Relaxed structures: Ni2GaS3

Films of Ni2GaS3 with (010) faces were cut to different thicknesses. Each has the bulk's composition, and bare surfaces. Indices refer to the conventional cell of the ordered crystal (Cc). On the cubic axes of the simpler crystal in which Ni and Ga aren't told apart, (010) is of the type {110}. The in-plane lattice was held at the bulk's, and all atoms relaxed.

Ni2GaS3 (Cc), relaxed in r2SCAN+rVV10:
{"group": "Cc", "cell": {"a": 6.309, "b": 10.854, "c": 6.246, "beta": 109.73}, "sites": [["Ga", "4a", 0.4838, 0.0883, 0.4884], ["Ni", "4a", 0.0005, 0.0842, 0.0023], ["Ni", "4a", 0.4861, 0.2514, 0.9955], ["S", "4a", 0.0993, 0.0822, 0.369], ["S", "4a", 0.1217, 0.2411, 0.8641], ["S", "4a", 0.1257, 0.4119, 0.3806]]}

The (010) surface of Ni2GaS3 (Cc), 5.4 Å film, relaxed in r2SCAN:
12
Lattice="6.268 0.0013 0 -2.1345 5.9651 0 0 0 16.6323" pbc="T T F"
S 4.128 3.732 6.229
S 1.995 0.702 6.302
Ga 2.251 2.809 6.965
Ni -1.706 5.568 7.256
S 5.01 0.845 8.192
Ni 2.806 0.169 8.34
Ni 4.872 3.153 8.293
S 0.809 3.827 8.44
Ni 2.495 2.586 9.377
Ga -1.95 5.791 9.668
S 4.062 3.685 10.33
S 2.061 0.749 10.404

The (010) surface of Ni2GaS3 (Cc), 5.4 Å film, relaxed in PBEsol:
12
Lattice="6.233 0.0005 0 -2.1233 5.9182 0 0 0 16.6323" pbc="T T F"
S 4.138 3.706 6.248
S 1.99 0.663 6.311
Ga 2.25 2.778 6.977
Ni -1.745 5.558 7.252
S 4.968 0.848 8.17
Ni 2.801 0.161 8.335
Ni 4.856 3.12 8.297
S 0.79 3.807 8.462
Ni 2.433 2.599 9.38
Ga -1.928 5.736 9.655
S 4.045 3.623 10.322
S 2.083 0.747 10.384

The (010) surface of Ni2GaS3 (Cc), 5.4 Å film, relaxed in r2SCAN+rVV10:
12
Lattice="6.2469 -0.0015 0 -2.1299 5.94 0 0 0 16.6323" pbc="T T F"
S 4.125 3.711 6.225
S 1.991 0.689 6.293
Ga 2.243 2.796 6.958
Ni -1.707 5.547 7.267
S 4.99 0.842 8.198
Ni 2.788 0.173 8.338
Ni 4.846 3.142 8.295
S 0.802 3.813 8.434
Ni 2.481 2.576 9.366
Ga -1.946 5.767 9.674
S 4.05 3.659 10.339
S 2.066 0.742 10.407

The (010) surface of Ni2GaS3 (Cc), 10.8 Å film, relaxed in r2SCAN:
24
Lattice="6.268 0.0013 0 -2.1345 5.9651 0 0 0 22.045" pbc="T T F"
S 1.968 0.761 6.303
S 4.078 3.743 6.319
Ga 2.31 2.758 7.194
Ni -1.534 5.482 7.39
Ni 2.99 0.057 8.138
S 5.145 0.725 8.178
Ni 4.959 3.003 8.223
S 0.761 3.829 8.445
Ni 2.063 3.014 9.992
S 2.12 0.776 10.067
Ga 4.083 5.889 10.059
S 4.16 3.582 10.205
S 1.026 3.581 11.84
S 5.254 0.776 11.978
Ga 0.949 5.888 11.986
Ni -1.071 3.013 12.053
S 3.895 3.829 13.6
Ni 1.825 3.002 13.822
Ni 6.124 0.058 13.907
S 2.011 0.724 13.867
Ni 1.6 5.483 14.655
Ga -0.824 2.757 14.851
S 5.102 0.762 15.742
S 0.944 3.742 15.726

The (010) surface of Ni2GaS3 (Cc), 10.8 Å film, relaxed in PBEsol:
24
Lattice="6.233 0.0005 0 -2.1233 5.9182 0 0 0 22.045" pbc="T T F"
S 1.928 0.743 6.355
S 4.06 3.739 6.358
Ga 2.349 2.704 7.32
Ni -1.588 5.475 7.464
Ni 2.968 0.06 8.158
S 5.077 0.751 8.17
Ni 4.939 2.982 8.232
S 0.749 3.807 8.495
Ni 2.064 2.973 10.001
Ga 4.079 5.824 10.037
S 2.137 0.771 10.076
S 4.15 3.518 10.212
S 1.034 3.518 11.833
S 5.253 0.772 11.969
Ni -1.052 2.973 12.044
Ga 0.963 5.824 12.008
S 3.865 3.807 13.55
Ni 1.823 2.982 13.813
Ni 6.085 0.06 13.887
S 1.961 0.751 13.875
Ni 1.528 5.475 14.581
Ga -0.767 2.704 14.725
S 5.045 0.743 15.69
S 0.943 3.739 15.687

The (010) surface of Ni2GaS3 (Cc), 10.8 Å film, relaxed in r2SCAN+rVV10:
24
Lattice="6.2469 -0.0015 0 -2.1299 5.94 0 0 0 22.045" pbc="T T F"
S 1.96 0.753 6.305
S 4.065 3.724 6.322
Ga 2.308 2.738 7.224
Ni -1.521 5.452 7.41
Ni 2.981 0.067 8.147
S 5.13 0.717 8.186
Ni 4.924 2.986 8.238
S 0.741 3.819 8.446
Ni 2.059 3.003 9.975
S 2.113 0.775 10.07
Ga 4.067 5.861 10.064
S 4.149 3.561 10.222
S 1.026 3.562 11.823
S 5.237 0.774 11.975
Ga 0.944 5.861 11.981
Ni -1.065 3.004 12.07
S 3.865 3.818 13.599
Ni 1.801 2.987 13.807
Ni 6.104 0.066 13.898
S 2.006 0.718 13.859
Ni 1.602 5.451 14.635
Ga -0.816 2.739 14.821
S 5.084 0.753 15.74
S 0.941 3.725 15.723

The (010) surface of Ni2GaS3 (Cc), 16.2 Å film, relaxed in r2SCAN:
36
Lattice="6.268 0.0013 0 -2.1345 5.9651 0 0 0 27.4577" pbc="T T F"
S 1.971 0.763 6.28
S 4.082 3.747 6.305
Ga 2.309 2.758 7.167
Ni -1.525 5.483 7.372
Ni 2.991 0.078 8.127
S 5.149 0.732 8.16
Ni 4.987 3.004 8.194
S 0.779 3.844 8.427
Ni 2.043 3.001 9.993
Ga 4.069 5.886 10.048
S 2.108 0.764 10.067
S 4.145 3.577 10.159
Ni -1.043 2.991 11.949
S 1.045 3.566 11.87
S 5.245 0.758 11.98
Ga 0.962 5.86 11.966
S 4.077 3.703 13.641
Ni 2.056 2.893 13.702
S 2.01 0.72 13.817
Ni 4.123 5.876 13.756
Ni 3.159 0.009 15.509
Ga 5.163 2.878 15.492
S 1.044 3.739 15.478
S 5.247 0.584 15.588
S 2.078 0.594 17.298
Ga 2.003 2.903 17.41
S 4.175 3.747 17.39
Ni 6.244 0.019 17.465
S 4.981 0.862 19.031
Ni 2.92 0.021 19.264
Ni 5.058 3.061 19.331
S 0.948 3.714 19.298
Ni 2.676 2.501 20.086
Ga -1.893 5.74 20.291
S 2.016 0.764 21.153
S 4.038 3.746 21.178

The (010) surface of Ni2GaS3 (Cc), 16.2 Å film, relaxed in PBEsol:
36
Lattice="6.233 0.0005 0 -2.1233 5.9182 0 0 0 27.4577" pbc="T T F"
S 1.923 0.756 6.344
S 4.061 3.744 6.367
Ga 2.346 2.708 7.322
Ni -1.581 5.482 7.456
Ni 2.964 0.085 8.155
S 5.077 0.758 8.167
Ni 4.954 2.988 8.232
S 0.756 3.831 8.489
Ni 2.042 2.977 10.013
Ga 4.055 5.825 10.046
S 2.112 0.772 10.077
S 4.134 3.515 10.197
S 1.056 3.506 11.888
S 5.24 0.75 11.995
Ni -1.021 2.945 11.969
Ga 0.964 5.802 11.979
S 4.056 3.672 13.625
Ni 2.056 2.864 13.713
Ni 4.111 5.823 13.745
S 2.001 0.713 13.832
Ga 5.142 2.844 15.479
S 1.062 3.709 15.462
Ni 1.033 5.905 15.489
S 5.234 0.547 15.57
S 2.079 0.555 17.261
Ni 6.22 0.018 17.445
Ga 2 2.865 17.412
S 4.167 3.732 17.381
S 4.934 0.872 18.969
Ni 2.9 0.028 19.226
Ni 5.018 3.045 19.302
S 0.898 3.717 19.291
Ni 2.597 2.524 20.002
Ga -1.832 5.667 20.136
S 2.006 0.785 21.091
S 3.977 3.715 21.114

The (010) surface of Ni2GaS3 (Cc), 16.2 Å film, relaxed in r2SCAN+rVV10:
36
Lattice="6.2469 -0.0015 0 -2.1299 5.94 0 0 0 27.4577" pbc="T T F"
S 1.96 0.755 6.292
S 4.065 3.729 6.314
Ga 2.307 2.737 7.213
Ni -1.512 5.449 7.403
Ni 2.98 0.092 8.147
S 5.136 0.725 8.179
Ni 4.949 2.986 8.215
S 0.755 3.837 8.436
Ni 2.038 2.989 9.977
S 2.102 0.762 10.083
Ga 4.052 5.86 10.066
S 4.134 3.557 10.182
S 1.053 3.544 11.863
S 5.228 0.756 11.992
Ni -1.031 2.983 11.963
Ga 0.958 5.831 11.972
S 4.059 3.683 13.643
Ni 2.044 2.879 13.699
S 2.001 0.714 13.815
Ni 4.103 5.848 13.759
Ni 3.157 0.012 15.495
Ga 5.146 2.86 15.486
S 1.039 3.727 15.466
S 5.242 0.573 15.594
S 2.075 0.588 17.276
Ga 1.993 2.89 17.392
S 4.16 3.732 17.375
Ni 6.227 0.019 17.481
S 4.943 0.867 19.022
Ni 2.89 0.017 19.243
Ni 5.038 3.061 19.311
S 0.947 3.696 19.279
Ni 2.676 2.478 20.055
Ga -1.881 5.708 20.244
S 2.006 0.76 21.143
S 4.018 3.725 21.165
